Tetragonal BaSn2S3 from first principles

This crystal was built from CaSn2S3 (I4/mmm) by replacing Ca by Ba.

Method
We optimised the atoms and lattice with plane-wave HSE06 in VASP, keeping the symmetry. For comparison we relaxed it with r2SCAN (VASP), the machine-learned potential PET-OMAD-S and MS2 (GPAW).

Computing times, on virtual CPUs of a shared AMD EPYC server
Method | k-points | One run
HSE06 (VASP) | 3×3×3 | not given
r2SCAN (VASP) | 7×7×7 | not given
MS2 (GPAW) | 7×7×7 | 15 min on 8 CPUs
mTASK (VASP) | 7×7×7 | not given
r2SCANh (VASP) | 4×4×4 | not given
PET-OMAD-S | n/a | under 1 s on 1 CPU
One run is the wall time to compute the 6-atom cell from scratch, at fixed geometry with those k-points, plus any analysis of its bands, orbitals and charges, which differs between methods. Semilocal runs correct the energies, forces and stresses of HSE06 (VASP) for a coarse k-mesh, and a single run's time leaves them out.

A machine-learned potential finds that this structure, once disturbed, distorts and gains at least 54 meV per atom. The formation energy's elemental references include the S8 molecule. Optical values are for the mean permittivity over polarisations, from direct transitions, broadened by 0.1 eV or more, and lack excitons, local fields and phonons. They have a k-mesh of their own (12×12×12), which can leave them a few per cent off. For HSE06 they come from its own bands, often on a coarser mesh. The onset of absorption is not the band gap. In tests on known crystals, it was typically 23% too low in PBEsol and 8% too low in r2SCAN, but 9% too high with the hybrid HSE06. The HSE06 k-mesh is coarse, which can put its gap about 0.1 eV off. A review of the runs doubts the onset of strong absorption (10 per μm) from HSE06 (VASP), as the k-mesh, or the interpolation on it, may be too coarse.

Properties
Property | HSE06 | r2SCAN | PET-OMAD-S | MS2
Band gap (eV) | 0.79 | 0.60 | n/a | 0.46
Formation energy (eV/atom) | −0.947 | −1.030 | −0.966 | n/a
Volume per atom (Å³) | 27.70 | 27.87 | 26.82 | 27.65
Onset of strong absorption (10 per μm), in eV | 1.59 | 1.50 | n/a | n/a
Reflectance at 589 nm (%) | 41.9 | 40.9 | n/a | n/a
Refractive index at 589 nm | 4.45 | 3.81 | n/a | n/a

In HSE06 the gap is direct. mTASK in the program VASP disagrees on the band gap, giving 1.13 eV.

Stability
At 0 K, PBEsol in the program VASP finds it unstable, with imaginary vibration at the zone centre (down to 91i cm⁻¹).

Structure
The crystal is tetragonal, I4/mmm (No. 139), with a = 4.279 Å, c = 18.153 Å. Its sites are S 2b (0, 0, 1/2), 4e (0, 0, 0.1762); Ba 2a (0, 0, 0); Sn 4e (0, 0, 0.3270). Ba has 6 S at 3.03 to 3.20 Å; Sn has 6 S at 2.74 to 3.14 Å.